Relaxed structures: HfTiW4

The amount of Nb in HfTiW4 was varied, by putting it in place of one W atom in cells of 24 and 6 atoms. In each cell the atoms and the lattice relaxed.

HfTiW4 (F-43m), relaxed in r2SCAN (VASP):
{"group": "F-43m", "cell": {"a": 7.52}, "sites": [["Hf", "4d", 0.25, 0.25, 0.75], ["Ti", "4a", 0, 0, 0], ["W", "16e", 0.1251, 0.1251, 0.3749]]}

Nb substituting for W in HfTiW4 (F-43m), 6.25% Nb, relaxed in r2SCAN (VASP):
{"group": "R3m", "cell": {"a": 10.64, "c": 13.07}, "sites": [["Hf", "3a", 0, 0, 0.2494], ["Hf", "9b", 0.1675, 0.335, 0.5834], ["Nb", "3a", 0, 0, 0.6252], ["Ti", "3a", 0, 0, 0.0007], ["Ti", "9b", 0.002, 0.501, 0.9999], ["W", "9b", 0.0835, 0.167, 0.7931], ["W", "9b", 0.1667, 0.3334, 0.9584], ["W", "9b", 0.1669, 0.0834, 0.4569], ["W", "18c", 0.0001, 0.2502, 0.125]]}

Nb substituting for W in HfTiW4 (F-43m), 6.25% Nb, relaxed in PBE (GPAW):
{"group": "R3m", "cell": {"a": 10.679, "c": 13.113}, "sites": [["Hf", "3a", 0, 0, 0.2493], ["Hf", "9b", 0.1675, 0.3349, 0.5834], ["Nb", "3a", 0, 0, 0.6252], ["Ti", "3a", 0, 0, 0.0007], ["Ti", "9b", 0.0021, 0.5011, 0.9999], ["W", "9b", 0.0834, 0.1668, 0.793], ["W", "9b", 0.1667, 0.3334, 0.9584], ["W", "9b", 0.1668, 0.0834, 0.457], ["W", "18c", 0.0001, 0.2502, 0.125]]}

Nb substituting for W in HfTiW4 (F-43m), 25% Nb, relaxed in r2SCAN (VASP):
6
Lattice="0 3.7675 3.7675 3.7986 -0.0311 3.7986 3.7675 3.7675 0" pbc="T T T"
Hf 1.898 1.869 1.898
W 4.729 2.806 2.846
Nb 2.829 4.706 2.829
Ti 3.792 -0.024 3.792
W 2.846 2.806 4.729
W 4.729 4.689 4.729

Nb substituting for W in HfTiW4 (F-43m), 25% Nb, relaxed in PBE (GPAW):
6
Lattice="0 3.7814 3.7814 3.8095 -0.0281 3.8095 3.7814 3.7814 0" pbc="T T T"
Hf 1.904 1.878 1.904
Nb 2.839 4.724 2.839
W 4.745 2.818 2.854
Ti 3.803 -0.021 3.803
W 2.854 2.818 4.745
W 4.745 4.708 4.745
